Monoclinic Ta2NbAsO10 from first principles

This crystal was modelled from Ta2NbVO10 (Pm; itself made from Ta2O5 by substitution) by replacing V by As.

We optimised the atoms and lattice with plane-wave PBE, keeping the symmetry. For comparison we relaxed it with the machine-learned potential PET-OMat-S and r2SCAN.

Computing times, on virtual CPUs of a shared Intel Xeon (Granite Rapids) server
Method | k-points | One run
PBE | 8×8×3 | 2.2 min on 2 CPUs
r2SCAN | 8×8×3 | 2.6 min on 2 CPUs
PET-OMat-S | n/a | under 1 s on 1 CPU
One run is the wall time to compute the 14-atom cell from scratch, at fixed geometry with those k-points, plus any analysis of its bands, orbitals and charges, which differs between methods.

Band gap (eV): PBE gives 0.17, r2SCAN gives 0.72
Formation energy (eV/atom): PBE gives −2.245, r2SCAN gives −2.448
Volume per atom (Å³): PBE gives 13.64, PET-OMat-S gives 13.75, r2SCAN gives 13.23

At 0 K, PET-OMat-S finds it unstable, with imaginary vibration at the zone centre (down to 76i cm⁻¹).

The crystal is monoclinic (Pm). Its primitive cell in extended XYZ format, in Å:
14
Lattice="3.9306 0 0.0031 0 3.8014 0 0.0101 0 12.7805" pbc="T T T"
O 3.913 1.901 10.5
O 0.024 0 8.949
O 0.025 0 3.984
O 0.024 1.901 2.301
O 1.951 0 1.806
O 2.034 1.901 4.499
O 2.052 1.901 8.302
O 0.058 1.901 6.432
O 0.024 0 12.638
O 1.908 0 10.935
As 3.574 0 10.923
Nb 3.741 0 1.747
Ta 0.22 1.901 8.34
Ta 0.181 1.901 4.513